Tetragonal TiTa4Cr5 from first principles

This crystal was built from TiTa4Mn5 (P4/mmm) by replacing Mn by Cr.

r2SCAN: meta-GGA DFT (our DFT code), gave the structure
PBEsol: plane-wave DFT (our DFT code), relaxed for itself
PET-OMat-S: machine-learned potential, relaxed for itself

Computing times, on virtual CPUs of a shared AMD EPYC server
Method | k-points | One run
r2SCAN (our DFT code) | 10×10×2 | 57 s on 1 CPU
PBEsol (our DFT code) | 10×10×2 | 37 s on 1 CPU
LAK (VASP) | 10×10×2 | not given
r2SCAN-L (VASP) | 10×10×2 | not given
PET-OMat-S | n/a | under 1 s on 1 CPU
One run is the wall time to compute the 10-atom cell from scratch, at fixed geometry with those k-points, plus any analysis of its bands, orbitals and charges, which differs between methods.

r2SCAN: This metal's shear constants change too much with the k-mesh or smearing to give. The properties listed below are for a state with no moment on Cr. The density of states is a broadened average over interpolated bands, and can be 20% or more from the value at the Fermi level itself.

data_TiTa4Cr5
_symmetry_space_group_name_H-M 'P4/mmm'
_symmetry_Int_Tables_number 123
_cell_length_a 3.076
_cell_length_b 3.076
_cell_length_c 15.319
_cell_angle_alpha 90
_cell_angle_beta 90
_cell_angle_gamma 90
loop_
_atom_site_label
_atom_site_fract_x
_atom_site_fract_y
_atom_site_fract_z
Ti1 0 0 0
Cr1 0.5 0.5 0.5
Cr2 0.5 0.5 0.0984
Cr3 0.5 0.5 0.2984
Ta1 0 0 0.1975
Ta2 0 0 0.3992

At 0 K, PBEsol finds no imaginary vibration at the zone centre. In r2SCAN it is unstable against its elements.

Property | Method and value
Formation energy (eV/atom) | r2SCAN gives 0.141, PBEsol gives 0.008, PET-OMat-S gives −0.002
Volume per atom (Å³) | r2SCAN gives 14.49, PBEsol gives 14.19, PET-OMat-S gives 14.78
Bulk modulus (GPa) | r2SCAN gives 216, PBEsol gives 222, PET-OMat-S gives 185
Density of states at E_F (states/eV per atom) | r2SCAN gives 1.25, PBEsol gives 1.22
Highest phonon at Γ (cm⁻¹) | PBEsol gives 288, PET-OMat-S gives 269

It has no band gap in r2SCAN, and the states at the Fermi level are mainly Cr d.